Relaxed structures: GeO2

Films of GeO2 were cut with (0001) or (10-10) faces. Each has the bulk's composition, and bare surfaces. The in-plane lattice was held at the bulk's, and all atoms relaxed.

The (0001) surface of GeO2 (P3221), 11.4 Å film, relaxed in PBE (CP2K):
18
Lattice="5.0552 0 0 -2.5276 4.3779 0 0 0 23.5024" pbc="T T F"
O -0.693 2.192 7.325
O 1.69 0.673 7.464
O 1.69 3.71 7.463
Ge 0.023 0.746 8.032
Ge 0.023 3.636 8.033
O -0.058 0.761 9.815
O -0.057 3.62 9.817
Ge 0.35 2.19 10.785
O 2.089 2.189 11.144
O -0.439 2.189 12.359
Ge 2.877 2.188 12.718
O 2.47 0.758 13.686
O 2.469 3.617 13.687
Ge 2.551 0.742 15.469
Ge 2.551 3.632 15.47
O 4.217 0.668 16.039
O -0.838 3.705 16.038
O 1.834 2.186 16.178
